Relaxed structures: KBiO2

In KBiO2, every Bi atom was replaced by As, Y, Sb or La. Each began in the structure of KBiO2, and the atoms and the lattice relaxed within its symmetry.

KYO2 (R-3m), relaxed in PBE (VASP):
{"group": "R-3m", "cell": {"a": 3.479, "c": 18.768}, "sites": [["K", "3a", 0, 0, 0], ["O", "6c", 0, 0, 0.2283], ["Y", "3b", 0, 0, 0.5]]}

KLaO2 (R-3m), relaxed in PBE (VASP):
{"group": "R-3m", "cell": {"a": 3.731, "c": 18.89}, "sites": [["K", "3a", 0, 0, 0], ["La", "3b", 0, 0, 0.5], ["O", "6c", 0, 0, 0.2302]]}

KYO2 (R-3m), held on the lattice of KBiO2, relaxed in PBE (VASP):
{"group": "R-3m", "cell": {"a": 3.627, "c": 18.976}, "sites": [["K", "3a", 0, 0, 0], ["O", "6c", 0, 0, 0.2259], ["Y", "3b", 0, 0, 0.5]]}
